PtGeNiSi3 (Pm)

This crystal was built from PtPdNiSi3 (Pm; itself made from NiSi by substitution) by replacing Pd by Ge.

r2SCAN: meta-GGA DFT (our DFT code), gave the structure
HSE06: hybrid DFT (our DFT code), at the r2SCAN geometry
PBEsol: plane-wave DFT (our DFT code), relaxed for itself
SevenNet-0: machine-learned potential, relaxed for itself

Computing times, on virtual CPUs of a shared Intel Xeon server
Method | k-points | One run
r2SCAN (our DFT code) | 7×10×3 | 3.2 min on 2 CPUs
r2SCAN (VASP) | 7×10×3 | not given
PBEsol (our DFT code) | 7×10×3 | 6.9 min on 2 CPUs
r2SCAN+rVV10 (our DFT code) | 7×10×3 | 7.8 min on 1 CPU
HSE06 (our DFT code) | 7×10×3 | 5.4 min on 6 CPUs
SevenNet-0 | n/a | under 1 s on 1 CPU
One run is the wall time to compute the 12-atom cell from scratch, at fixed geometry with those k-points, plus any analysis of its bands, orbitals and charges, which differs between methods.

An atom moved by 1.6 Å as the cell relaxed, so its bonds may not be those that it was built with. The properties listed below are for a state with no moment on Ni. HSE06 tends to make a metal's bands too wide and its moments too large, so a GGA is often nearer to measurement. The density of states is a broadened average over interpolated bands, and can be 20% or more from the value at the Fermi level itself.

The crystal is monoclinic (Pm). Its primitive cell in extended XYZ format, in Å:
12
Lattice="4.9341 0 -0.2427 0 3.557 0 -0.4882 0 10.3599" pbc="T T T"
Si 3.469 0 0.203
Si 3.682 1.778 8.938
Si 3.908 0 6.25
Si 1.234 1.778 5.093
Si 4.562 0 3.515
Si 1.139 1.778 1.868
Ni 2.588 1.778 6.963
Ni 3.74 1.778 4.733
Ge 0.543 0 9.948
Ge 1.145 0 7.509
Pt 1.966 0 3.498
Pt 3.634 1.778 1.943

Formation energy (eV/atom): r2SCAN gives −0.147, PBEsol gives −0.270, SevenNet-0 gives −0.278
Volume per atom (Å³): r2SCAN gives 15.12, PBEsol gives 14.89, SevenNet-0 gives 15.70
Density of states within 0.4 eV of E_F (states/eV per atom): r2SCAN gives 0.28, HSE06 gives 0.23, PBEsol gives 0.30

It has no band gap in r2SCAN. It has none in HSE06 either.